Relaxed structures: In2O3

The amount of Si in In2O3 was varied, by putting it in place of one In atom in cells of 20 and 10 atoms. In each cell the atoms and the lattice relaxed.

Si substituting for In in In2O3 (R-3c), 12.5% Si, relaxed in PBEsol (VASP):
20
Lattice="5.4351 0 0 2.7176 -4.707 0 -2.7176 1.569 -9.5977" pbc="T T T"
In 0 0 -9.282
O 3.485 -2.821 -8.579
O 1.249 -1.608 -8.579
O 3.418 -0.278 -8.579
In 5.435 -3.138 -7.643
In 2.718 -1.569 -6.814
O 1.591 -3.179 -6.071
O 4.675 -1.74 -6.071
O 1.886 0.212 -6.071
In 0 0 -5.11
In 5.435 -3.138 -4.439
O 3.506 -3.325 -3.548
O 0.802 -1.374 -3.548
O 3.844 -0.008 -3.548
In 2.718 -1.569 -2.735
In 0 0 -1.919
O 1.587 -2.989 -1.079
O 4.513 -1.838 -1.079
O 2.053 0.12 -1.079
Si 5.435 -3.138 -0.203

Si substituting for In in In2O3 (R-3c), 12.5% Si, relaxed in PBE (SIESTA):
20
Lattice="5.537 0 0 2.7685 -4.7952 0 -2.7685 1.5984 -9.7721" pbc="T T T"
In 0 0 -9.462
O 3.545 -2.874 -8.732
O 1.275 -1.633 -8.732
O 3.485 -0.288 -8.732
In 5.537 -3.197 -7.792
In 2.769 -1.598 -6.936
O 1.615 -3.234 -6.178
O 4.762 -1.779 -6.178
O 1.929 0.218 -6.178
In 0 0 -5.217
In 5.537 -3.197 -4.507
O 3.568 -3.397 -3.613
O 0.811 -1.392 -3.613
O 3.926 -0.006 -3.613
In 2.769 -1.598 -2.819
In 0 0 -1.936
O 1.609 -3.046 -1.092
O 4.602 -1.878 -1.092
O 2.094 0.129 -1.092
Si 5.537 -3.197 -0.207

Si substituting for In in In2O3 (R-3c), 25% Si, relaxed in PBEsol (VASP) (doubtful):
10
Lattice="5.3553 -0.0002 0 2.6778 -4.6379 0.0002 -0.0001 3.092 -4.786" pbc="T T T"
In 2.678 1.546 -4.575
O 6.049 -1.255 -3.725
O 3.922 0.026 -3.725
O 0.74 1.228 -3.725
In 2.678 -1.546 -2.921
In 5.355 0 -1.904
O 6.9 -2.997 -1.068
O 4.5 -1.802 -1.068
O 1.988 0.16 -1.068
Si 5.355 -3.092 -0.15

Si substituting for In in In2O3 (R-3c), 25% Si, relaxed in PBE (SIESTA):
10
Lattice="5.4512 0 0 2.7256 -4.7209 0.0001 0 3.1472 -4.8579" pbc="T T T"
In 2.726 1.574 -4.627
O 6.158 -1.27 -3.783
O 3.998 0.023 -3.783
O 0.746 1.247 -3.783
In 2.726 -1.574 -2.971
In 5.451 0 -1.916
O 7.019 -3.036 -1.089
O 4.571 -1.845 -1.089
O 2.038 0.161 -1.089
Si 5.451 -3.147 -0.157
